Relaxed structures: W6PtNi

One point defect at a time was put into W6PtNi: Pt-on-W antisite (next to 4 Ni and 8 W); Ni-on-Pt antisite. The perfect cell has 32 atoms. Its lattice was held, and the atoms relaxed.

A neutral Pt-on-W antisite (next to 4 Ni and 8 W) in W6PtNi (P4/mmm), 32-atom cell, relaxed in r2SCAN:
{"group": "I4/mmm", "cell": {"a": 7.868, "c": 15.592}, "sites": [["Ni", "8h", 0.2443, 0.2443, 0], ["Pt", "2a", 0, 0, 0], ["Pt", "8f", 0.25, 0.25, 0.25], ["W", "2b", 0, 0, 0.5], ["W", "4c", 0, 0.5, 0], ["W", "4d", 0, 0.5, 0.25], ["W", "4e", 0, 0, 0.2541], ["W", "16n", 0, 0.2471, 0.1221], ["W", "16n", 0, 0.2543, 0.3794]]}

A neutral Pt-on-W antisite (next to 4 Ni and 8 W) in W6PtNi (P4/mmm), 32-atom cell, relaxed in PBEsol:
{"group": "I4/mmm", "cell": {"a": 7.832, "c": 15.535}, "sites": [["Ni", "8h", 0.2448, 0.2448, 0], ["Pt", "2a", 0, 0, 0], ["Pt", "8f", 0.25, 0.25, 0.25], ["W", "2b", 0, 0, 0.5], ["W", "4c", 0, 0.5, 0], ["W", "4d", 0, 0.5, 0.25], ["W", "4e", 0, 0, 0.2536], ["W", "16n", 0, 0.2473, 0.1221], ["W", "16n", 0, 0.254, 0.3792]]}

A neutral Ni-on-Pt antisite in W6PtNi (P4/mmm), 32-atom cell, relaxed in r2SCAN:
{"group": "I4/mmm", "cell": {"a": 7.868, "c": 15.592}, "sites": [["Ni", "2a", 0, 0, 0], ["Ni", "4d", 0, 0.5, 0.25], ["Ni", "4e", 0, 0, 0.2513], ["Pt", "2b", 0, 0, 0.5], ["Pt", "4c", 0, 0.5, 0], ["W", "8f", 0.25, 0.25, 0.25], ["W", "8h", 0.2464, 0.2464, 0], ["W", "16n", 0, 0.2465, 0.1275], ["W", "16n", 0, 0.2508, 0.3717]]}

A neutral Ni-on-Pt antisite in W6PtNi (P4/mmm), 32-atom cell, relaxed in PBEsol:
{"group": "I4/mmm", "cell": {"a": 7.832, "c": 15.535}, "sites": [["Ni", "2a", 0, 0, 0], ["Ni", "4d", 0, 0.5, 0.25], ["Ni", "4e", 0, 0, 0.2512], ["Pt", "2b", 0, 0, 0.5], ["Pt", "4c", 0, 0.5, 0], ["W", "8f", 0.25, 0.25, 0.25], ["W", "8h", 0.2466, 0.2466, 0], ["W", "16n", 0, 0.2466, 0.1275], ["W", "16n", 0, 0.2508, 0.3717]]}
